Crystal record: TaNb2P5 (Cmc21)

TaNb2P5 was modelled from Ta3N5 (Cmcm) by replacing 66.7% of the Ta by Nb in an ordered pattern, then replacing N by P.

We optimised the atoms and lattice with plane-wave PBEsol in our DFT code, keeping the symmetry. We then ran TASK (VASP) on the result. For comparison we relaxed it with the machine-learned potential PET-OMat-S.

Computing times, on virtual CPUs of a shared AMD EPYC server
Method | k-points | One run
PBEsol (our DFT code) | 7×7×3 | 66 s on 1 CPU
TASK (VASP) | 7×7×3 | not given
r2SCAN (VASP) | 7×7×3 | not given
HSE06 (our DFT code) | 4×4×2 | 1.7 min on 2 CPUs
HISS (our DFT code) | 4×4×2 | 1.8 min on 2 CPUs
PET-OMat-S | n/a | under 1 s on 1 CPU
One run is the wall time to compute the 16-atom cell from scratch, at fixed geometry with those k-points, plus any analysis of its bands, orbitals and charges, which differs between methods.

An atom moved by 1.0 Å as the cell relaxed, so its bonds may not be those that it was built with. The cell's proportions changed by 23% as it relaxed. The formation energy's elemental references include orthorhombic P. TASK is a meta-GGA for band gaps, whose exchange depends strongly on the kinetic energy density, with LDA correlation. The density of states is a broadened average over interpolated bands, and can be 20% or more from the value at the Fermi level itself.

Property | PBEsol | PET-OMat-S | TASK
Formation energy (eV/atom) | −0.412 | −0.358 | n/a
Volume per atom (Å³) | 17.14 | 18.99 | n/a
Bulk modulus (GPa) | n/a | 61 | n/a
Density of states within 0.4 eV of E_F (states/eV per atom) | 0.45 | n/a | 0.38

It has no band gap in PBEsol, and the states at the Fermi level are mainly Nb d and P p.

At 0 K, PET-OMat-S finds no imaginary vibration in a supercell of 64 atoms.

The crystal is orthorhombic (Cmc21). Its primitive cell in POSCAR format:
TaNb2P5
1.0
2.4506 -5.245 0
2.4506 5.245 0
0 0 10.6675
P Nb Ta
10 4 2
Direct
0.2685 0.7315 0.249
0.7315 0.2685 0.749
0.9626 0.0374 0.1512
0.0355 0.9645 0.8503
0.0374 0.9626 0.6512
0.9645 0.0355 0.3503
0.602 0.398 0.0458
0.3941 0.6059 0.955
0.398 0.602 0.5458
0.6059 0.3941 0.455
0.7456 0.2544 0.2497
0.2544 0.7456 0.7497
0.1729 0.8271 0.4557
0.8271 0.1729 0.9557
0.83 0.17 0.5433
0.17 0.83 0.0433